Relaxed structures: ZrCo2

In ZrCo2, every Zr atom was replaced by Ti, Y or Hf. Each began in the structure of ZrCo2, and the atoms and the lattice relaxed within its symmetry.

YCo2 (Fd-3m), held on the lattice of ZrCo2, spin-polarized, relaxed in PBEsol (VASP):
{"group": "Fd-3m", "origin": 2, "cell": {"a": 6.798}, "sites": [["Co", "16c", 0, 0, 0], ["Y", "8b", 0.125, 0.125, 0.625]]}
